Crystal record: Sc2Bi2Se4TeS (C2/m)

This crystal was modelled from Sb2Se2Te (R-3m) by replacing 50% of the Te by S in an ordered pattern, then replacing Sb by Bi, then replacing 50% of the Bi by Sc in an ordered pattern.

VASP relaxed the cell in r2SCAN+rVV10, with PBE PAW potentials (S, Sc_sv, Se, Te, Bi_d), a 450 eV cutoff, Gaussian smearing of 0.02 eV. That geometry also served for the hybrid HSE06 (VASP).

Computing times, on virtual CPUs of a shared Intel Xeon server
Method | k-points | One run
r2SCAN+rVV10 (VASP) | 6×4×6 | 4.3 min on 8 CPUs
LAK (VASP) | 6×4×6 | 15 min on 2 CPUs
B3LYP (VASP) | 4×2×4 | 8.3 min on 16 CPUs
HSE06 (VASP) | 4×2×4 | 9.8 min on 16 CPUs
One run is the wall time to compute the 10-atom cell from scratch, at fixed geometry with those k-points, plus any analysis of its bands, orbitals and charges, which differs between methods.

Spin-orbit coupling is left out of the properties listed below, though the crystal holds Bi and Te. The formation energy's elemental references include the S8 molecule.

Band gap (eV): r2SCAN+rVV10 gives 1.06, HSE06 gives 1.46
Formation energy (eV/atom): r2SCAN+rVV10 gives −1.077
Volume per atom (Å³): r2SCAN+rVV10 gives 27.27
Harmonic-mean electron mass (m_e): r2SCAN+rVV10 gives 0.582

In r2SCAN+rVV10 the gap is indirect; the valence edge is mainly Se p; the conduction edge is mainly Sc d and Bi p. The hybrid B3LYP in the program VASP disagrees on the band gap, giving 1.85 eV. LMBJ in the program VASP has no result, as it failed a test of convergence.

Its r2SCAN+rVV10 energy of mixing from Bi4Se4TeS and Sc4Se4TeS in the C2/m structure is +29 meV/atom.

The crystal is monoclinic (C2/m). Its primitive cell in fractional coordinates:
a, b, c = 4.028, 7.038, 9.887 Å; α, β, γ = 96.24°, 78.25°, 90°
Se 0.6703 0.1339 0.6593
Se 0.1728 0.5805 0.6543
Se 0.3297 0.8661 0.3407
Se 0.8272 0.4195 0.3457
Sc 0.9059 0.7166 0.1882
Sc 0.0941 0.2834 0.8118
Bi 0.3971 0.1961 0.2058
Bi 0.6029 0.8039 0.7942
S 0 0 0
Te 0.5 0.5 0